Magnetic moments of PrPtNiGa2 (P21/c)

The starting structure is that of BaPt2Ga2 (P21/c), with Ba replaced by Pr, and the Pt on one of its sites replaced by Ni.

Method
VASP relaxed the atoms and the lattice in PBE, with PBE PAW potentials (Ni_pv, Ga_d, Pr_3, Pt), a 520 eV cutoff, Gaussian smearing of 0.1 eV and 3×5×3 k-points along the computed cell's own vectors. The spins are collinear and spin–orbit coupling is left out, so no moment has an orbital part. An atom's moment is the part within a sphere round it, so the atoms' moments needn't add up to the cell's.

Computing times, on virtual CPUs of a shared Intel Xeon server
Method | k-points | Work | Runs | Total CPU time
PBE (VASP) | 3×5×3 | 1 cell of 20 atoms, relaxed | 9 | 7.7 h
A total includes any relaxation, mostly from another method's geometry, and further runs for band edges, spin states, other properties or references, whose cells and meshes can differ.

The atoms moved far, or the cell changed much in shape, as it relaxed. So its bonds may not be those of the starting structure. The 4f electrons of Pr are frozen in the core, as in Pr³⁺, so no computed moment includes theirs. By Hund's rules the free ion has 3.2 μB, from spin and orbit together, and a crystal's field can lower that. The PBE formation energy is against the pure elements, each relaxed by the same method, and has no fitted corrections. In a test on known compounds, such values lay typically 0.05 eV per atom from measured enthalpies, and over 0.18 in one case of ten. It doesn't show whether the crystal is stable against other compounds.

Structure
The crystal is monoclinic, P21/c (No. 14), with a = 8.736 Å, b = 5.441 Å, c = 8.306 Å, β = 103.0°. These and the sites are of the conventional cell, and the computed one has 20 atoms.

Element | Site | Position | Spin moment in PBE, without the 4f electrons of Pr (μB)
Ni | 4e | 0.6492, 0.1288, 0.1158 | 0.00
Ga | 4e | 0.5456, 0.3678, 0.3144 | 0.00
Ga | 4e | 0.0677, 0.5930, 0.2978 | 0.00
Pr | 4e | 0.2653, 0.1162, 0.4944 | 0.00
Pt | 4e | 0.1562, 0.8934, 0.1098 | 0.00

Results
Net spin moment of the 20-atom cell, without the 4f electrons of Pr: PBE gives 0.00 μB
Formation energy: PBE gives −0.685 eV/atom
Volume: PBE gives 19.23 Å³ per atom

In PBE the state given has no atom with a moment of 0.1 μB or more, and no gap or one of under 0.1 eV. Its spins started with sizes of 1.5 μB on Ni. The crystal was first relaxed from a start with parallel spins, and two other patterns of signs were then tried at that geometry. Both ended with much the same moments as the first. An order that wasn't tried may lie lower. The relaxation kept the symmetry of the atoms and their starting spins. Any distortions of under 0.02 Å were then averaged out.